Relaxed structures: HfZrO3Se

In HfZrO3Se, every Se atom was replaced by S or Te. Each began in the structure of HfZrO3Se, and the atoms and the lattice relaxed within its symmetry.

HfZrO3S (Pmm2), held on the lattice of HfZrO3Se, relaxed in PBEsol (VASP):
{"group": "Pmm2", "cell": {"a": 3.436, "b": 3.896, "c": 6.98}, "sites": [["Hf", "1a", 0, 0, 0.9404], ["O", "1b", 0, 0.5, 0.8252], ["O", "1c", 0.5, 0, 0.0743], ["O", "1c", 0.5, 0, 0.702], ["S", "1b", 0, 0.5, 0.3564], ["Zr", "1d", 0.5, 0.5, 0.6018]]}
